Relaxed structures: PtPdSi

Films of PtPdSi with (100) faces were cut to different thicknesses. Each has the bulk's composition, and bare surfaces. Indices refer to the conventional cell of the ordered crystal (I-4m2). On the cubic axes of the simpler crystal in which Pd and Pt aren't told apart, (100) is of the type {110}. The in-plane lattice was held at the bulk's, and all atoms relaxed.

The (100) surface of PtPdSi (I-4m2), 6.0 Å film, relaxed in r2SCAN (VASP):
9
Lattice="4.0462 0 0 0 5.636 0 0 0 17.0264" pbc="T T F"
Pd 0 1.405 6.533
Si 2.023 2.844 6.522
Pt 0 4.142 6.624
Si 0 0.034 8.513
Pt 2.023 1.431 8.513
Pd 2.023 4.297 8.513
Pt 0 4.142 10.403
Pd 0 1.405 10.493
Si 2.023 2.844 10.504

The (100) surface of PtPdSi (I-4m2), 8.1 Å film, relaxed in r2SCAN (VASP):
12
Lattice="4.0462 0 0 0 5.636 0 0 0 19.0396" pbc="T T F"
Pd 0 1.408 6.514
Si 2.023 2.847 6.495
Pt 0 4.137 6.62
Si 0 0.016 8.487
Pt 2.023 1.425 8.503
Pd 2.023 4.257 8.569
Pd 0 1.439 10.471
Pt 0 4.243 10.537
Si 2.023 2.834 10.553
Pt 2.023 1.319 12.42
Si 0 0.029 12.545
Pd 2.023 4.226 12.525

The (100) surface of PtPdSi (I-4m2), 10.1 Å film, relaxed in r2SCAN (VASP):
15
Lattice="4.0462 0 0 0 5.636 0 0 0 21.0528" pbc="T T F"
Pd 0 1.402 6.519
Si 2.023 2.84 6.482
Pt 0 4.127 6.617
Si 0 0.019 8.472
Pt 2.023 1.423 8.509
Pd 2.023 4.26 8.549
Pd 0 1.413 10.526
Si 2.023 2.829 10.526
Pt 0 4.248 10.526
Pt 2.023 1.423 12.544
Pd 2.023 4.26 12.504
Si 0 0.019 12.581
Pt 0 4.127 14.435
Pd 0 1.402 14.534
Si 2.023 2.84 14.571

The (100) surface of PtPdSi (I-4m2), 12.1 Å film, relaxed in r2SCAN (VASP):
18
Lattice="4.0462 0 0 0 5.636 0 0 0 23.0661" pbc="T T F"
Pd 0 1.398 6.52
Si 2.023 2.84 6.49
Pt 0 4.112 6.632
Si 0 0.016 8.476
Pt 2.023 1.42 8.51
Pd 2.023 4.265 8.56
Pd 0 1.419 10.515
Si 2.023 2.831 10.512
Pt 0 4.244 10.537
Pt 2.023 1.426 12.529
Si 0 0.013 12.554
Pd 2.023 4.237 12.551
Pd 0 1.447 14.506
Si 2.023 2.834 14.59
Pt 0 4.238 14.556
Pt 2.023 1.294 16.434
Pd 2.023 4.216 16.546
Si 0 0.022 16.576

The (100) surface of PtPdSi (I-4m2), 12.1 Å film, relaxed in PBEsol (VASP):
18
Lattice="4.0266 0 0 0 5.6097 0 0 0 23.0661" pbc="T T F"
Si 2.013 2.824 6.503
Pd 0 1.398 6.553
Pt 0 4.102 6.65
Si 0 0.014 8.495
Pt 2.013 1.412 8.525
Pd 2.013 4.24 8.571
Pd 0 1.411 10.522
Si 2.013 2.816 10.517
Pt 0 4.222 10.541
Si 0 0.011 12.549
Pt 2.013 1.417 12.525
Pd 2.013 4.216 12.544
Pd 0 1.436 14.496
Pt 0 4.216 14.541
Si 2.013 2.819 14.571
Pt 2.013 1.298 16.416
Pd 2.013 4.203 16.513
Si 0 0.019 16.563
